Relaxed structures: TaNbS2Te2

One point defect at a time was put into TaNbS2Te2: Te vacancy; Nb vacancy. The perfect cell has 24 atoms. Its lattice was held, and the atoms relaxed.

TaNbS2Te2 (P-6m2), relaxed in PBE+D3(BJ) (GPAW):
{"group": "P-6m2", "cell": {"a": 3.373, "c": 13.06}, "sites": [["Nb", "1d", "1/3", "2/3", 0.5], ["S", "2h", "1/3", "2/3", 0.1182], ["Ta", "1a", 0, 0, 0], ["Te", "2g", 0, 0, 0.3474]]}

A neutral Te vacancy in TaNbS2Te2 (P-6m2), 24-atom cell, relaxed in PBE+D3(BJ) (GPAW):
{"group": "P3m1", "cell": {"a": 6.745, "c": 13.06}, "sites": [["Nb", "1c", "2/3", "1/3", 0.5005], ["Nb", "3d", 0.1465, 0.293, 0.4971], ["S", "1c", "2/3", "1/3", 0.1171], ["S", "1c", "2/3", "1/3", 0.8843], ["S", "3d", 0.1658, 0.3317, 0.8824], ["S", "3d", 0.1659, 0.3319, 0.12], ["Ta", "1a", 0, 0, 0.0016], ["Ta", "3d", 0.0065, 0.5033, 0.0008], ["Te", "1a", 0, 0, 0.6656], ["Te", "3d", 0.0034, 0.5017, 0.3492], ["Te", "3d", 0.0059, 0.503, 0.6449]]}

A neutral Nb vacancy in TaNbS2Te2 (P-6m2), 24-atom cell, relaxed in PBE+D3(BJ) (GPAW):
{"group": "P-6m2", "cell": {"a": 6.745, "c": 13.06}, "sites": [["Nb", "3k", 0.1722, 0.3444, 0.5], ["S", "2i", "2/3", "1/3", 0.1164], ["S", "6n", 0.1661, 0.3321, 0.1188], ["Ta", "1a", 0, 0, 0], ["Ta", "3j", 0.0042, 0.5021, 0], ["Te", "2g", 0, 0, 0.3545], ["Te", "6n", 0.5043, 0.0085, 0.3485]]}
